Relaxed structures: TiSn3S6Se2

Biaxial strain was applied to TiSn3S6Se2 in the (001) plane. Positive strain is tensile. Indices refer to the conventional cell of the ordered crystal (Cm). The atoms and the rest of the lattice relaxed, so that the only stress is the imposed one.

TiSn3S6Se2 (Cm), -2.4% biaxial strain in the (001) plane, relaxed in PBEsol (VASP):
{"group": "Cm", "cell": {"a": 12.067, "b": 7.329, "c": 7.186, "beta": 122.6}, "sites": [["S", "2a", 0.3803, 0.5, 0.128], ["S", "2a", 0.3813, 0, 0.1364], ["S", "4b", 0.1241, 0.2607, 0.1307], ["S", "4b", 0.1269, 0.2614, 0.6042], ["Se", "2a", 0.3663, 0, 0.6399], ["Se", "2a", 0.3697, 0.5, 0.6443], ["Sn", "2a", 0.1304, 0.5, 0.8702], ["Sn", "4b", 0.3772, 0.2533, 0.3814], ["Ti", "2a", 0.1154, 0.5, 0.3484]]}

TiSn3S6Se2 (Cm), -1.2% biaxial strain in the (001) plane, relaxed in PBEsol (VASP):
{"group": "Cm", "cell": {"a": 12.216, "b": 7.419, "c": 7.184, "beta": 123.12}, "sites": [["S", "2a", 0.3791, 0.5, 0.1287], ["S", "2a", 0.3804, 0, 0.1356], ["S", "4b", 0.1259, 0.2632, 0.1324], ["S", "4b", 0.1269, 0.2648, 0.6051], ["Se", "2a", 0.367, 0, 0.6363], ["Se", "2a", 0.3694, 0.5, 0.6423], ["Sn", "2a", 0.1299, 0.5, 0.8708], ["Sn", "4b", 0.3786, 0.2548, 0.3836], ["Ti", "2a", 0.1113, 0.5, 0.3441]]}

TiSn3S6Se2 (Cm), +1.2% biaxial strain in the (001) plane, relaxed in PBEsol (VASP):
{"group": "Cm", "cell": {"a": 12.512, "b": 7.599, "c": 7.179, "beta": 124.1}, "sites": [["S", "2a", 0.3765, 0.5, 0.1296], ["S", "2a", 0.3806, 0, 0.1365], ["S", "4b", 0.1256, 0.27, 0.6049], ["S", "4b", 0.1287, 0.2681, 0.1344], ["Se", "2a", 0.3686, 0.5, 0.641], ["Se", "2a", 0.3696, 0, 0.6331], ["Sn", "2a", 0.1297, 0.5, 0.8709], ["Sn", "4b", 0.3801, 0.257, 0.3866], ["Ti", "2a", 0.1063, 0.5, 0.3371]]}

TiSn3S6Se2 (Cm), +2.4% biaxial strain in the (001) plane, relaxed in PBEsol (VASP):
{"group": "Cm", "cell": {"a": 12.648, "b": 7.69, "c": 7.175, "beta": 124.5}, "sites": [["S", "2a", 0.1188, 0.5, 0.3747], ["S", "2a", 0.1249, 0, 0.3793], ["S", "4b", 0.3701, 0.2296, 0.8755], ["S", "4b", 0.3753, 0.2277, 0.3553], ["Se", "2a", 0.1293, 0.5, 0.8897], ["Se", "2a", 0.1312, 0, 0.9037], ["Sn", "2a", 0.3706, 0, 0.612], ["Sn", "4b", 0.1194, 0.2418, 0.6267], ["Ti", "2a", 0.3957, 0, 0.1256]]}

TiSn3S6Se2 (Cm), +2.4% biaxial strain in the (001) plane, other dimensions held, relaxed in PBEsol (VASP):
{"group": "Cm", "cell": {"a": 12.661, "b": 7.69, "c": 7.234, "beta": 124.23}, "sites": [["S", "2a", 0.3747, 0.5, 0.1301], ["S", "2a", 0.382, 0, 0.14], ["S", "4b", 0.124, 0.273, 0.6035], ["S", "4b", 0.1305, 0.2713, 0.1364], ["Se", "2a", 0.3675, 0.5, 0.6377], ["Se", "2a", 0.3714, 0, 0.6315], ["Sn", "2a", 0.1296, 0.5, 0.8709], ["Sn", "4b", 0.3804, 0.2578, 0.3875], ["Ti", "2a", 0.1048, 0.5, 0.335]]}
